NaScSb2As2 (P1)

NaScSb2As2 was modelled from NaScSb4 (Pm; itself made from CaSb2 by substitution) by making a 2 + 2 superlattice of Sb and As (010) planes (on the ordered crystal's own axes).

How was it computed?
PBE: plane-wave DFT (VASP), gave the structure
PET-OMat-S: machine-learned potential, relaxed for itself

Computing times, on virtual CPUs of a shared server
Method | k-points | One run
PBE (VASP) | 8×4×4 | 3 min on 4 CPUs
PET-OMat-S | n/a | under 1 s on 1 CPU
One run is the wall time to compute the 12-atom cell from scratch, at fixed geometry with those k-points, plus any analysis of its bands, orbitals and charges, which differs between methods.

The density of states is a broadened average over interpolated bands, and can be 20% or more from the value at the Fermi level itself.

What does the calculation predict?
Property | Method and value
Formation energy (eV/atom) | PBE gives −0.421, PET-OMat-S gives −0.427
Volume per atom (Å³) | PBE gives 24.48, PET-OMat-S gives 24.54
Bulk modulus (GPa) | PET-OMat-S gives 35
Density of states within 0.4 eV of E_F (states/eV per atom) | PBE gives 0.33

It has no band gap in PBE, and the states at the Fermi level are mainly Sc d, Sb p and As p.

What is known of its stability?
At 0 K, PET-OMat-S finds no imaginary vibration in a supercell of 24 atoms.

Where are the atoms?
The crystal is triclinic (P1). Its primitive cell in fractional coordinates:
a, b, c = 4.211, 8.025, 8.93 Å; α, β, γ = 90.51°, 103.24°, 89.96°
Na 0.8815 0.2095 0.2542
Na 0.8981 0.7729 0.292
Sc 0.1012 0.027 0.7073
Sc 0.1059 0.482 0.7142
As 0.7143 0.01 0.9447
As 0.2424 0.2448 0.9741
As 0.474 0.0145 0.4479
As 0.5731 0.2555 0.6475
Sb 0.7327 0.4881 0.9746
Sb 0.2488 0.7687 0.9904
Sb 0.4581 0.4799 0.4117
Sb 0.5697 0.7472 0.6415